Relaxed structures: In6GaAlN8

One point defect at a time was put into In6GaAlN8: N vacancy (site 3 of 4); N interstitial; He interstitial. The perfect cell has 32 atoms. Its lattice was held, and the atoms relaxed.

In6GaAlN8 (P3m1), relaxed in r2SCAN (VASP):
{"group": "P3m1", "cell": {"a": 6.886, "c": 5.578}, "sites": [["Al", "1a", 0, 0, 0.4999], ["Ga", "1c", "2/3", "1/3", 0.999], ["In", "3d", 0.1627, 0.3253, 0.9987], ["In", "3d", 0.5024, 0.0048, 0.4974], ["N", "1a", 0, 0, 0.8376], ["N", "1c", "2/3", "1/3", 0.3472], ["N", "3d", 0.1524, 0.3048, 0.389], ["N", "3d", 0.5098, 0.0197, 0.887]]}

A neutral N vacancy (site 3 of 4) in In6GaAlN8 (P3m1), 32-atom cell, relaxed in r2SCAN (VASP):
{"group": "P3m1", "cell": {"a": 6.886, "c": 11.156}, "sites": [["Al", "1a", 0, 0, 0.2509], ["Al", "1a", 0, 0, 0.75], ["Ga", "1c", "2/3", "1/3", 0.5021], ["Ga", "1c", "2/3", "1/3", 0.9852], ["In", "3d", 0.1619, 0.3239, 0.0011], ["In", "3d", 0.1628, 0.3255, 0.4984], ["In", "3d", 0.5007, 0.0015, 0.7471], ["In", "3d", 0.5115, 0.0229, 0.2483], ["N", "1a", 0, 0, 0.4188], ["N", "1a", 0, 0, 0.9191], ["N", "1c", "2/3", "1/3", 0.6765], ["N", "3d", 0.1519, 0.3038, 0.6945], ["N", "3d", 0.1532, 0.3064, 0.1958], ["N", "3d", 0.5096, 0.0192, 0.9453], ["N", "3d", 0.5105, 0.0211, 0.4442]]}

A neutral N vacancy (site 3 of 4) in In6GaAlN8 (P3m1), 32-atom cell, relaxed in PBEsol (Quantum ESPRESSO):
{"group": "P3m1", "cell": {"a": 6.87, "c": 11.143}, "sites": [["Al", "1a", 0, 0, 0.2508], ["Al", "1a", 0, 0, 0.7497], ["Ga", "1c", "2/3", "1/3", 0.5016], ["Ga", "1c", "2/3", "1/3", 0.9865], ["In", "3d", 0.1621, 0.3242, 0.0012], ["In", "3d", 0.163, 0.3261, 0.4985], ["In", "3d", 0.5008, 0.0017, 0.7476], ["In", "3d", 0.5114, 0.0228, 0.2482], ["N", "1a", 0, 0, 0.4195], ["N", "1a", 0, 0, 0.9195], ["N", "1c", "2/3", "1/3", 0.6761], ["N", "3d", 0.1525, 0.305, 0.6942], ["N", "3d", 0.1536, 0.3073, 0.1956], ["N", "3d", 0.5097, 0.0193, 0.9454], ["N", "3d", 0.5106, 0.0212, 0.4436]]}

A neutral N interstitial in In6GaAlN8 (P3m1), 32-atom cell, spin-polarized, relaxed in r2SCAN (VASP):
33
Lattice="6.8862 0 0 -3.4431 5.9637 0 0 0 11.1559" pbc="T T T"
In -1.761 4.958 0.013
In 1.755 4.958 0.013
N -0.003 1.479 1.769
N 3.44 2.045 1.942
N -0.003 2.826 2.041
N -1.889 5.144 2.173
N 1.883 5.144 2.173
In 3.44 0.061 2.74
Al 3.44 5.922 2.8
In 1.876 3.142 2.883
In 5.005 3.142 2.883
N -0.003 0.072 4.663
N 3.44 0.166 4.913
N 1.845 2.975 5.017
N 5.035 2.975 5.017
In -0.003 2.009 5.573
Ga 3.44 2 5.61
In -1.755 5.07 5.573
In 1.749 5.07 5.573
N 3.44 1.968 7.528
N -1.855 5.076 7.718
N 1.85 5.076 7.718
N -0.003 1.825 7.752
In 1.761 2.996 8.311
In 5.119 2.996 8.311
Al 3.44 5.939 8.326
In 3.44 0.033 8.398
N 3.44 5.839 10.173
N 1.841 2.914 10.468
N 5.039 2.914 10.468
N 3.44 0.106 10.564
In -0.003 1.898 10.84
Ga 3.44 1.993 11.136

A neutral N interstitial in In6GaAlN8 (P3m1), 32-atom cell, spin-polarized, relaxed in PBEsol (Quantum ESPRESSO) (doubtful):
33
Lattice="6.8697 0 0 -3.4349 5.9494 0 0 0 11.1426" pbc="T T T"
In -1.747 4.935 0.011
In 1.741 4.935 0.011
N -0.003 1.495 1.757
N 3.432 2.052 1.941
N -0.003 2.828 2.043
N -1.877 5.143 2.161
N 1.871 5.143 2.161
In 3.432 0.074 2.741
Al 3.432 5.927 2.792
In 1.876 3.15 2.89
In 4.988 3.15 2.89
N -0.003 0.072 4.663
N 3.432 0.168 4.905
N 1.842 2.968 5.016
N 5.022 2.968 5.016
In -0.003 2.007 5.569
Ga 3.432 1.996 5.606
In -1.748 5.058 5.569
In 1.742 5.058 5.569
N 3.432 1.961 7.52
N -0.003 1.819 7.741
N -1.843 5.057 7.706
N 1.837 5.057 7.706
In 1.754 2.985 8.303
In 5.11 2.985 8.303
Al 3.432 5.917 8.311
In 3.432 0.03 8.391
N 3.432 5.796 10.163
N 3.432 0.106 10.55
N 1.833 2.898 10.454
N 5.031 2.898 10.454
In -0.003 1.866 10.819
Ga 3.432 1.988 11.125

A neutral He interstitial in In6GaAlN8 (P3m1), 32-atom cell, relaxed in r2SCAN (VASP):
{"group": "P3m1", "cell": {"a": 6.886, "c": 11.156}, "sites": [["Al", "1a", 0, 0, 0.2512], ["Al", "1a", 0, 0, 0.7477], ["Ga", "1c", "2/3", "1/3", 0.5005], ["Ga", "1c", "2/3", "1/3", 0.9991], ["He", "1b", "1/3", "2/3", 0.1007], ["In", "3d", 0.16, 0.3201, 0.9984], ["In", "3d", 0.1628, 0.3257, 0.4995], ["In", "3d", 0.5024, 0.0047, 0.7494], ["In", "3d", 0.5032, 0.0065, 0.2497], ["N", "1a", 0, 0, 0.4201], ["N", "1a", 0, 0, 0.9159], ["N", "1c", "2/3", "1/3", 0.1734], ["N", "1c", "2/3", "1/3", 0.6743], ["N", "3d", 0.1514, 0.3028, 0.1949], ["N", "3d", 0.1527, 0.3054, 0.6944], ["N", "3d", 0.5094, 0.0187, 0.9442], ["N", "3d", 0.51, 0.0201, 0.4441]]}

A neutral He interstitial in In6GaAlN8 (P3m1), 32-atom cell, relaxed in PBEsol (Quantum ESPRESSO):
{"group": "P3m1", "cell": {"a": 6.87, "c": 11.143}, "sites": [["Al", "1a", 0, 0, 0.2511], ["Al", "1a", 0, 0, 0.7473], ["Ga", "1c", "2/3", "1/3", 0.5005], ["Ga", "1c", "2/3", "1/3", 0.9991], ["He", "1b", "1/3", "2/3", 0.1021], ["In", "3d", 0.1602, 0.3204, 0.9985], ["In", "3d", 0.1631, 0.3262, 0.4996], ["In", "3d", 0.5023, 0.0045, 0.7496], ["In", "3d", 0.5031, 0.0063, 0.2498], ["N", "1a", 0, 0, 0.4207], ["N", "1a", 0, 0, 0.9162], ["N", "1c", "2/3", "1/3", 0.1733], ["N", "1c", "2/3", "1/3", 0.6743], ["N", "3d", 0.1519, 0.3038, 0.1946], ["N", "3d", 0.1533, 0.3065, 0.6941], ["N", "3d", 0.5094, 0.0188, 0.9441], ["N", "3d", 0.5101, 0.0202, 0.4439]]}
